Trigonal Gd10Os3Ru3Zn4 from first principles

The starting structure is that of Ce5Ru3Al2 (R3), with Ce replaced by Gd, the Ru on one of its sites replaced by Os, and Al replaced by Zn.

Method
VASP relaxed the atoms and the lattice in PBE+U, with PBE PAW potentials (Zn, Ru_pv, Gd, Os), a 520 eV cutoff, Gaussian smearing of 0.1 eV, U = 6 eV on Gd f and 4×4×4 k-points along the computed cell's own vectors. The spins are collinear and spin–orbit coupling is left out, so no moment has an orbital part. An atom's moment is the part within a sphere round it, so the atoms' moments needn't add up to the cell's. In a test, a search of spin orders like the one below ended with antiparallel spins for three in four known antiferromagnets, and with parallel ones for seven in eight ferromagnets.

Computing times, on virtual CPUs of a shared Intel Xeon server
Method | k-points | Work | Runs | Total CPU time
PBE+U (VASP) | 4×4×4 | 1 cell of 20 atoms, relaxed | 4 | 84 h
A total includes any relaxation, mostly from another method's geometry, and further runs for band edges, spin states, other properties or references, whose cells and meshes can differ.

The PBE+U formation energy is against the pure elements, each relaxed by the same method, and has no fitted corrections. In a test on known compounds, such values lay typically 0.05 eV per atom from measured enthalpies, and over 0.18 in one case of ten. It doesn't show whether the crystal is stable against other compounds.

Results
Property | Method and value
Net spin moment of the 20-atom cell | PBE+U gives 71.65 μB
Formation energy | PBE+U gives −0.247 eV/atom
Volume | PBE+U gives 22.81 Å³ per atom

In PBE+U the state given has parallel spins, and no gap or one of under 0.1 eV. Its spins started with sizes of 7 μB on Gd. The crystal was first relaxed from a start with parallel spins, and two other patterns of signs were then tried at that geometry. The first state is the one given. The nearest other had antiparallel spins that don't cancel, with a net moment of 57.32 μB for this cell, and lay 2 meV per atom of Gd above it. So small a difference leaves the true order open. The relaxation kept the symmetry of the atoms and their starting spins. Any distortions of under 0.02 Å were then averaged out.

Structure
The crystal is trigonal (R3). Its 20-atom cell in extended XYZ format, in Å:
20
Lattice="6.8493 3.9545 2.8069 -6.8493 3.9545 2.8069 0 -7.9089 2.8069" pbc="T T T"
Zn -4.05 1.627 4.585
Zn 3.434 2.694 4.585
Zn 0.616 -4.321 4.585
Zn 0 0 8.396
Ru 1.703 -1.961 4.15
Ru -2.55 -0.495 4.15
Ru 0.846 2.456 4.15
Gd -0.45 -2.267 2.398
Gd -1.738 1.523 2.398
Gd 2.188 0.744 2.398
Gd -1.509 3.076 5.616
Gd 3.419 -0.231 5.616
Gd -1.91 -2.845 5.616
Gd -5.121 -1.532 4.466
Gd 1.233 5.201 4.466
Gd 3.887 -3.669 4.466
Gd 0 0 5.274
Os -4.265 3.469 2.718
Os 5.137 1.959 2.718
Os -0.872 -5.428 2.718

Spin moments in μB, in the same order of atoms:
PBE+U: 0.00 0.00 0.00 0.00 −0.25 −0.25 −0.25 6.94 6.94 6.94 6.95 6.95 6.95 6.94 6.94 6.94 6.96 −0.23 −0.23 −0.23